Relaxed structures: Si6GeC5

Biaxial strain was applied to Si6GeC5 in the (0001) plane. Positive strain is tensile. Indices refer to the conventional cell of the ordered crystal (P31m). The atoms and the rest of the lattice relaxed, so that the only stress is the imposed one.

Si6GeC5 (P31m), -2% biaxial strain in the (0001) plane, relaxed in PBE (GPAW):
{"group": "P31m", "cell": {"a": 5.485, "c": 5.339}, "sites": [["C", "2b", "1/3", "2/3", 0.8745], ["C", "3c", 0, 0.6508, 0.3751], ["Ge", "1a", 0, 0, 0.8685], ["Si", "1a", 0, 0, 0.44], ["Si", "2b", "1/3", "2/3", 0.5105], ["Si", "3c", 0, 0.6161, 0.0154]]}

Si6GeC5 (P31m), -1% biaxial strain in the (0001) plane, relaxed in PBE (GPAW):
{"group": "P31m", "cell": {"a": 5.541, "c": 5.326}, "sites": [["C", "2b", "1/3", "2/3", 0.1245], ["C", "3c", 0, 0.3493, 0.6245], ["Ge", "1a", 0, 0, 0.1301], ["Si", "1a", 0, 0, 0.56], ["Si", "2b", "1/3", "2/3", 0.4902], ["Si", "3c", 0, 0.3837, 0.9856]]}

Si6GeC5 (P31m), +1% biaxial strain in the (0001) plane, relaxed in PBE (GPAW):
{"group": "P31m", "cell": {"a": 5.653, "c": 5.304}, "sites": [["C", "2b", "1/3", "2/3", 0.8772], ["C", "3c", 0, 0.6502, 0.3761], ["Ge", "1a", 0, 0, 0.8725], ["Si", "1a", 0, 0, 0.4399], ["Si", "2b", "1/3", "2/3", 0.5087], ["Si", "3c", 0, 0.6169, 0.0125]]}

Si6GeC5 (P31m), +2% biaxial strain in the (0001) plane, relaxed in PBE (GPAW):
{"group": "P31m", "cell": {"a": 5.709, "c": 5.294}, "sites": [["C", "2b", "1/3", "2/3", 0.8779], ["C", "3c", 0, 0.6498, 0.3763], ["Ge", "1a", 0, 0, 0.8737], ["Si", "1a", 0, 0, 0.4398], ["Si", "2b", "1/3", "2/3", 0.5083], ["Si", "3c", 0, 0.6172, 0.0117]]}

Si6GeC5 (P31m), +2% biaxial strain in the (0001) plane, other dimensions held, relaxed in PBE (GPAW):
{"group": "P31m", "cell": {"a": 5.709, "c": 5.315}, "sites": [["C", "2b", "1/3", "2/3", 0.8778], ["C", "3c", 0, 0.6499, 0.3761], ["Ge", "1a", 0, 0, 0.8735], ["Si", "1a", 0, 0, 0.4405], ["Si", "2b", "1/3", "2/3", 0.5084], ["Si", "3c", 0, 0.6172, 0.0119]]}
